Relaxed structures: LaY5Bi6

In LaY5Bi6, every La atom was replaced by Gd or Lu. Each began in the structure of LaY5Bi6, and the atoms and the lattice relaxed within its symmetry.

LuY5Bi6 (C2/m), relaxed in PBEsol (VASP):
{"group": "C2/m", "cell": {"a": 7.616, "b": 13.192, "c": 7.623, "beta": 109.47}, "sites": [["Bi", "4i", 0.2469, 0, 0.7507], ["Bi", "8j", 0.2475, 0.1652, 0.2476], ["Lu", "2a", 0, 0, 0], ["Y", "2d", 0, 0.5, 0.5], ["Y", "4g", 0, 0.3339, 0], ["Y", "4h", 0, 0.1683, 0.5]]}
